Li5Fe2Ir2O10 (C2)

The starting structure is Materials Project mp-1222691.

Method
VASP relaxed the atoms and the lattice in PBE+U, with PBE PAW potentials (Li_sv, O, Fe_pv, Ir), a 520 eV cutoff, Gaussian smearing of 0.05 eV, U = 5.3 eV on Fe d and 5×5×5 k-points along the computed cell's own vectors. r2SCAN was run once at that geometry, with no U, from the same starting spins. The spins are collinear and spin–orbit coupling is left out, so no moment has an orbital part. An atom's moment is the part within a sphere round it, so the atoms' moments needn't add up to the cell's. In a test, such moments on V to Ni lay typically 0.2 to 0.4 μB from measured ordered moments. In a test, a search of spin orders like the one below ended with antiparallel spins for three in four known antiferromagnets, and with parallel ones for seven in eight ferromagnets.

Computing times, on virtual CPUs of a shared server
Method | k-points | Work | Runs | Total CPU time
PBE+U (VASP) | 5×5×5 | 1 cell of 19 atoms, relaxed | 8 | 4.3 h
r2SCAN (VASP) | 5×5×5 | 1 cell of 19 atoms, fixed geometry | 1 | 2.1 h
A total includes any relaxation, mostly from another method's geometry, and further runs for band edges, spin states, other properties or references, whose cells and meshes can differ.

In a metal, r2SCAN tends to overstate moments. The PBE+U formation energy is against the pure elements, each relaxed by the same method but with no U on Fe. It includes the fitted corrections of Wang et al. (2021) that the Materials Project uses: −0.687 eV for each O and −2.256 eV for each Fe. In a test on known compounds, such values lay typically 0.05 eV per atom from measured enthalpies, and over 0.18 in one case of ten. It doesn't show whether the crystal is stable against other compounds.

Structure
The crystal is monoclinic (C2). Its 19-atom cell in JSON:
{"lattice_angstrom": [[2.5645, -7.626, 0.0158], [2.5645, 7.626, 0.0158], [-1.6774, 0.0, 4.8498]], "species": ["Li", "Li", "Li", "Li", "Li", "O", "O", "O", "O", "O", "O", "O", "O", "O", "O", "Fe", "Fe", "Ir", "Ir"], "fractional": [[0.3019, 0.6981, 0.5], [0.0014, 0.9986, 0.0], [0.4107, 0.5893, 0.0], [0.7891, 0.2109, 0.0], [0.1955, 0.8045, 0.0], [0.6538, 0.842, 0.7274], [0.017, 0.4207, 0.7277], [0.4432, 0.0456, 0.7181], [0.8439, 0.6448, 0.7231], [0.23, 0.2346, 0.724], [0.9544, 0.5568, 0.2819], [0.3552, 0.1561, 0.2769], [0.7654, 0.77, 0.276], [0.158, 0.3462, 0.2726], [0.5793, 0.983, 0.2723], [0.1033, 0.8967, 0.5], [0.5003, 0.4997, 0.5], [0.6983, 0.3017, 0.5], [0.8991, 0.1009, 0.5]]}

Spin moments in μB, in the same order of atoms:
PBE+U: 0.00 0.00 0.00 0.00 0.00 −0.02 −0.01 0.06 0.01 0.00 0.06 0.01 0.00 −0.02 −0.01 −4.23 4.24 0.73 −0.66
r2SCAN: 0.00 0.00 0.00 0.00 0.00 −0.01 0.00 0.04 0.01 0.01 0.04 0.01 0.01 −0.01 0.00 −4.01 4.02 0.83 −0.68

Results
Net spin moment of the 19-atom cell: PBE+U gives 0.18 μB, r2SCAN gives 0.28 μB
Formation energy: PBE+U gives −1.750 eV/atom
Volume: PBE+U gives 10.01 Å³ per atom

In PBE+U the state given has antiparallel spins that don't cancel, and no gap or one of under 0.1 eV. Its spins started with sizes of 5 μB on Fe and 1 μB on Ir. The crystal was first relaxed from a start with parallel spins, and two other patterns of signs were then tried at that geometry. The lower lay 26 meV per atom of Fe or Ir below the first state, so it was relaxed in its turn and is the one given. The first had parallel spins, with a net moment of 12.68 μB for this cell. An order that wasn't tried may lie lower. The relaxation kept the symmetry of the atoms and their starting spins. Any distortions of under 0.02 Å were then averaged out.